Relaxed structures: SnGeBi4Se8

Sheets with different numbers of (100) layers were taken from layered SnGeBi4Se8, stacked as in the bulk. Indices refer to the conventional cell of the ordered crystal (Cm). On the hexagonal axes of the simpler crystal in which Ge and Sn aren't told apart, (100) is of the type {0001}. Each sheet stands free in vacuum, and its atoms and in-plane lattice relaxed.

SnGeBi4Se8 (Cm), relaxed in r2SCAN+D3(BJ) (VASP):
{"group": "Cm", "cell": {"a": 26.982, "b": 4.107, "c": 7.111, "beta": 95.01}, "sites": [["Bi", "2a", 0.1424, 0.5, 0.2138], ["Bi", "2a", 0.1425, 0, 0.7143], ["Bi", "2a", 0.4974, 0.5, 0.0002], ["Bi", "2a", 0.4981, 0, 0.4993], ["Ge", "2a", 0.3497, 0.5, 0.2801], ["Se", "2a", 0.0681, 0.5, 0.8569], ["Se", "2a", 0.0683, 0, 0.3555], ["Se", "2a", 0.2002, 0, 0.0664], ["Se", "2a", 0.2004, 0.5, 0.567], ["Se", "2a", 0.3014, 0.5, 0.9484], ["Se", "2a", 0.303, 0, 0.4198], ["Se", "2a", 0.4376, 0, 0.1477], ["Se", "2a", 0.4382, 0.5, 0.6453], ["Sn", "2a", 0.3526, 0, 0.7852]]}

A sheet of SnGeBi4Se8 (Cm), 1 layer, relaxed in r2SCAN+D3(BJ) (VASP):
14
Lattice="7.0719 0 0 0 4.0833 0 0 0 23.6205" pbc="T T F"
Se 0.002 0 6.406
Se 3.531 2.042 6.41
Bi 2.357 0 7.989
Bi 5.895 2.042 7.985
Se 4.718 0 9.95
Se 1.169 2.042 9.961
Bi 7.067 0 11.919
Bi 3.537 2.042 11.893
Se 2.364 0 13.501
Se 5.879 2.042 13.52
Sn 1.17 2.042 15.932
Ge 4.741 0 15.981
Se 3.649 2.042 17.24
Se 6.961 0 17.303

A sheet of SnGeBi4Se8 (Cm), 2 layers, relaxed in r2SCAN+D3(BJ) (VASP):
28
Lattice="7.0958 0 0 0 4.0982 0 0 0 36.6648" pbc="T T F"
Se 0.004 0 6.186
Se 3.546 2.049 6.191
Bi 2.367 0 7.754
Bi 5.918 2.049 7.752
Se 4.736 0 9.717
Se 1.177 2.049 9.726
Bi 3.553 2.049 11.636
Bi 7.094 0 11.658
Se 2.374 0 13.238
Se 5.903 2.049 13.255
Sn 1.181 2.049 15.588
Ge 4.757 0 15.66
Se 3.657 2.049 16.912
Se 6.996 0 16.959
Se 2.364 0 19.746
Se 5.918 2.049 19.755
Bi 4.734 0 21.319
Bi 1.184 2.049 21.318
Se 7.091 0 23.299
Se 3.553 2.049 23.293
Bi 2.368 0 25.209
Bi 5.909 2.049 25.228
Se 4.721 0 26.83
Se 1.19 2.049 26.813
Sn 7.086 0 29.209
Ge 3.57 2.049 29.265
Se 2.477 0 30.513
Se 5.799 2.049 30.571
